Crystal record: NbMoN (P4/nmm)

This crystal was derived from NbCrN (P4/nmm) by replacing Cr by Mo.

VASP relaxed the cell in r2SCAN, with PBE PAW potentials (N, Nb_sv, Mo_sv), a 520 eV cutoff, Gaussian smearing of 0.1 eV. A copy was also relaxed with PBEsol (VASP) and the machine-learned potential SevenNet-l3i5.

Computing times, on virtual CPUs of a shared Intel Xeon server
Method | k-points | One run
r2SCAN (VASP) | 13×13×6 | not given
r2SCAN (GPAW) | 13×13×6 | 4.5 min on 8 CPUs
PBEsol (VASP) | 13×13×6 | not given
rSCAN (VASP) | 13×13×6 | not given
SevenNet-l3i5 | n/a | under 1 s on 1 CPU
One run is the wall time to compute the 6-atom cell from scratch, at fixed geometry with those k-points, plus any analysis of its bands, orbitals and charges, which differs between methods.

The density of states is a broadened average over interpolated bands, and can be 20% or more from the value at the Fermi level itself.

The crystal is tetragonal (P4/nmm). Its primitive cell in extended XYZ format, in Å:
6
Lattice="3.09 0 0 0 3.09 0 0 0 7.8144" pbc="T T T"
N 0 1.545 0.995
N 1.545 0 6.819
Mo 0 1.545 3.151
Mo 1.545 0 4.663
Nb 1.545 0 1.283
Nb 0 1.545 6.531

At 0 K, SevenNet-l3i5 finds no imaginary vibration in a supercell of 24 atoms.

Formation energy (eV/atom): r2SCAN gives −0.926, PBEsol gives −0.937, SevenNet-l3i5 gives −0.750
Volume per atom (Å³): r2SCAN gives 12.44, PBEsol gives 12.18, SevenNet-l3i5 gives 12.81
Bulk modulus (GPa): SevenNet-l3i5 gives 271
Density of states at E_F (states/eV per atom): r2SCAN gives 0.28, PBEsol gives 0.28

It has no band gap in r2SCAN, and the states at the Fermi level are mainly Nb d and Mo d.